Sr3Co2O5Br2 (I4/mmm)

Sr3Co2O5Br2 was built from Sr3Fe2O5Br2 (I4/mmm) by replacing Fe by Co.

Method
Quantum ESPRESSO relaxed the cell in PBEsol, with PseudoDojo 0.4.1 norm-conserving PBEsol pseudopotentials, cutoffs of 100 Ry for the orbitals and 400 Ry for the density, and Gaussian smearing of 0.1 eV. That geometry also served for r2SCAN (VASP) and LDA (VASP).

Computing times, on virtual CPUs of a shared server
Method | k-points | One run
PBEsol (Quantum ESPRESSO) | 8×8×8 | 13 min on 16 CPUs
LDA (VASP) | 8×8×8 | not given
r2SCAN (VASP) | 8×8×8 | not given
One run is the wall time to compute the 12-atom cell from scratch, at fixed geometry with those k-points, plus any analysis of its bands, orbitals and charges, which differs between methods.

A machine-learned potential finds that this structure, once disturbed, distorts and gains at least 10 meV per atom. The density of states is a broadened average over interpolated bands, and can be 20% or more from the value at the Fermi level itself. PBEsol often misses the gap of magnetic compounds like this one. The formation energy's elemental references include the Br2 molecule. The spins were started parallel, and another order may lie lower.

Structure
The crystal is tetragonal (I4/mmm). Its primitive cell in extended XYZ format, in Å:
12
Lattice="0 -3.824 0 -3.824 0 0 1.912 -1.912 -13.152" pbc="T T T"
O -1.912 -3.824 -11.109
O 0 -1.912 -2.043
O -1.912 -3.824 -2.043
O -1.912 -1.912 0
O 0 -1.912 -11.109
Co -1.912 -1.912 -1.825
Co 0 -3.824 -11.327
Br -1.912 -1.912 -5.129
Br 0 -3.824 -8.023
Sr 0 -3.824 -3.657
Sr -1.912 -1.912 -9.494
Sr 0 0 0

Properties
Property | PBEsol | r2SCAN | LDA
Formation energy (eV/atom) | −1.984 | n/a | n/a
Spin moment per atom (μB) | 0.32 | 0.56 | 0.25
Volume per atom (Å³) | 16.03 | n/a | n/a
Density of states within 0.4 eV of E_F (states/eV per atom) | 0.57 | 0.46 | 0.58

It has no band gap in PBEsol, and the states at the Fermi level are mainly Co d. In VASP, PBEsol gives a spin moment per atom of 0.26 μB. The machine-learned potential MACE-MPA-0 has no result, as it relaxes the crystal to another structure.